Crystal record: Ru2Cu2Al (I4/mmm)

Ru2Cu2Al was derived from Co2Cu2Al (Immm; itself made from Cu by substitution) by replacing Co by Ru.

VASP relaxed the cell in PBE, with PBE PAW potentials (Al, Cu, Ru_pv), a 500 eV cutoff, Gaussian smearing of 0.1 eV.

Computing times, on virtual CPUs of a shared server
Method | k-points | One run
PBE (VASP) | 13×13×13 | 2.4 min on 1 CPU
One run is the wall time to compute the 5-atom cell from scratch, at fixed geometry with those k-points, plus any analysis of its bands, orbitals and charges, which differs between methods.

A machine-learned potential finds that this structure, once disturbed, distorts and gains at least 17 meV per atom. The density of states is a broadened average over interpolated bands, and can be 20% or more from the value at the Fermi level itself.

The crystal is tetragonal (I4/mmm). Its primitive cell in fractional coordinates:
a, b, c = 2.995, 2.995, 7.596 Å; α, β, γ = 101.37°, 101.37°, 90°
Al 0 0 0
Ru 0.5993 0.5993 0.1986
Ru 0.4007 0.4007 0.8014
Cu 0.7952 0.7952 0.5904
Cu 0.2048 0.2048 0.4096

Property | PBE
Formation energy (eV/atom) | −0.024
Volume per atom (Å³) | 13.08
Density of states at E_F (states/eV per atom) | 1.07

It has no band gap in PBE, and the states at the Fermi level are mainly Ru d. The machine-learned potential SevenNet-l3i5 has no result, as it relaxes the crystal to another structure.